CdZn5S4Se2 (P3m1)

The starting structure is that of ZnS (P6_3mc), with 1/6 of the Zn replaced by Cd and 1/3 of the S replaced by Se in one ordered arrangement.

Method
VASP relaxed the cell in PBE, with PBE PAW potentials (S, Zn, Se, Cd), a 450 eV cutoff, Gaussian smearing of 0.02 eV. That geometry also served for the hybrid HSE06@PBE (GPAW). A copy was also relaxed with the machine-learned potential MACE-MPA-0+D3(BJ).

Computing times, on virtual CPUs of a shared server
Method | k-points | One run
PBE (VASP) | 7×7×1 | not given
MS2 (GPAW) | 7×7×1 | 3.4 min on 8 CPUs
HSE06@PBE (GPAW) | 4×4×1 | 95 s on 4 CPUs
MACE-MPA-0+D3(BJ) | n/a | under 1 s on 1 CPU
One run is the wall time to compute the 12-atom cell from scratch, at fixed geometry with those k-points, plus any analysis of its bands, orbitals and charges, which differs between methods.

The formation energy's elemental references include the S8 molecule.

Properties
Property | Method and value
Band gap (eV) | PBE gives 1.28, HSE06@PBE gives 2.27
Formation energy (eV/atom) | PBE gives −0.726, MACE-MPA-0+D3(BJ) gives −0.760
Volume per atom (Å³) | PBE gives 22.24, MACE-MPA-0+D3(BJ) gives 21.46
Bulk modulus (GPa) | PBE gives 62, MACE-MPA-0+D3(BJ) gives 69
Harmonic-mean electron mass (m_e) | PBE gives 0.132
Harmonic-mean hole mass (m_e) | PBE gives 0.34

In PBE the gap is direct; the valence edge is mainly Se p and S p; the conduction edge is mainly Zn s and S s.

Stability
At 0 K, PBE finds no imaginary vibration at the zone centre.

Structure
Trigonal, P3m1 (No. 156), with a = 3.969 Å, c = 19.563 Å
S 1b (1/3, 2/3, 0.9579), 1c (2/3, 1/3, 0.4450), 1c (2/3, 1/3, 0.7999), 1b (1/3, 2/3, 0.2878)
Zn 1b (1/3, 2/3, 0.8374), 1c (2/3, 1/3, 0.3250), 1c (2/3, 1/3, 0.6798), 1b (1/3, 2/3, 0.1677), 1a (0, 0, 0.9953)
Se 1a (0, 0, 0.6341), 1a (0, 0, 0.1222)
Cd 1a (0, 0, 0.4980)

Cd has 3 S at 2.51 and 1 Se at 2.66 Å.